Tetragonal AlTaTi2C4 from first principles

AlTaTi2C4 was built from ZrTaTi2C4 (I-4m2; itself made from TaC by substitution) by replacing Zr by Al.

Method
The geometry is from PBEsol (420 eV cutoff) under symmetry constraints. Values from the machine-learned potential PET-OMat-S follow a separate relaxation.

Computing times, on virtual CPUs of a shared Intel Xeon (Granite Rapids) server
Method | k-points | One run
PBEsol | 11×11×11 | 94 s on 1 CPU
r2SCAN | 11×11×11 | 74 s on 1 CPU
PET-OMat-S | n/a | under 1 s on 1 CPU
One run is the wall time to compute the 8-atom cell from scratch, at fixed geometry with those k-points, plus any analysis of its bands, orbitals and charges, which differs between methods.

The formation energy's elemental references include diamond-cubic C. The resistivity is only the part that phonons cause in a perfect, ordered crystal, by the Boltzmann equation with harmonic phonons and no thermal expansion. In tests, half of 39 compounds measured 1.2 to 2 times PBEsol's, in part from their defects. A third measured more, carbides often several times as much, and a few somewhat less. Spin-orbit coupling is left out, and can matter with Ta: in tests with Ta, W, Re, Ir and Pt, leaving it out put the resistivity 4 to 36% low. The mean over directions is the inverse of the mean conductivity, and is near a polycrystal's value.

Properties
Formation energy (eV/atom): PBEsol gives −0.536, PET-OMat-S gives −0.495
Volume per atom (Å³): PBEsol gives 10.13, PET-OMat-S gives 10.42
Resistivity from phonons at 300 K (mean over directions), in μΩ cm: PBEsol gives 23.7
Bulk modulus (GPa): PBEsol gives 268, PET-OMat-S gives 250

It has no band gap in PBEsol, and the states at the Fermi level are mainly C p and Ti d.

Stability
At 0 K, PBEsol finds no imaginary vibration in a supercell of 216 atoms.

Structure
{"space_group": "I-4m2 (No. 119)", "abc_angstrom": [4.321, 4.321, 8.681], "angles": [90, 90, 90], "sites": [["C", "4e", 0, 0, 0.2526], ["C", "4f", 0, 0.5, 0.0008], ["Ti", "2b", 0, 0, 0.5], ["Ti", "2c", 0, 0.5, 0.25], ["Al", "2a", 0, 0, 0], ["Ta", "2d", 0.5, 0, 0.25]]}